Crystal record: Co3SeSn2Te (R3m)

This crystal was derived from Co3SeSn2S (R3m; itself made from Co3Sn2S2 by substitution) by replacing S by Te.

PBEsol: plane-wave DFT (VASP), gave the structure
r2SCAN+rVV10: meta-GGA DFT (VASP), at the PBEsol geometry

Computing times, on virtual CPUs of a shared server
Method | k-points | One run
PBEsol (VASP) | 8×8×8 | 4.6 min on 8 CPUs
r2SCAN+rVV10 (VASP) | 8×8×8 | 12 min on 16 CPUs
One run is the wall time to compute the 7-atom cell from scratch, at fixed geometry with those k-points, plus any analysis of its bands, orbitals and charges, which differs between methods.

The density of states is a broadened average over interpolated bands, and can be 20% or more from the value at the Fermi level itself. The spins were started parallel, and another order may lie lower.

The crystal is trigonal (R3m). Its primitive cell in POSCAR format:
Co3SeSn2Te
1.0
2.6962 1.5566 4.7061
-2.6962 1.5566 4.7061
0 -3.1133 4.7061
Te Co Se Sn
1 3 1 2
Direct
0.7075 0.7075 0.7075
0.4992 0.0056 0.0056
0.0056 0.4992 0.0056
0.0056 0.0056 0.4992
0.2871 0.2871 0.2871
0.4952 0.4952 0.4952
0.9998 0.9998 0.9998

Property | Method and value
Formation energy (eV/atom) | PBEsol gives −0.146
Spin moment per atom (μB) | PBEsol gives 0.09, r2SCAN+rVV10 gives 0.52
Volume per atom (Å³) | PBEsol gives 16.93
Density of states at E_F (states/eV per atom) | PBEsol gives 0.65, r2SCAN+rVV10 gives 0.45

It has no band gap in PBEsol, and the states at the Fermi level are mainly Co d. The machine-learned potential SevenNet-l3i5 has no result, as it relaxes the crystal to another structure.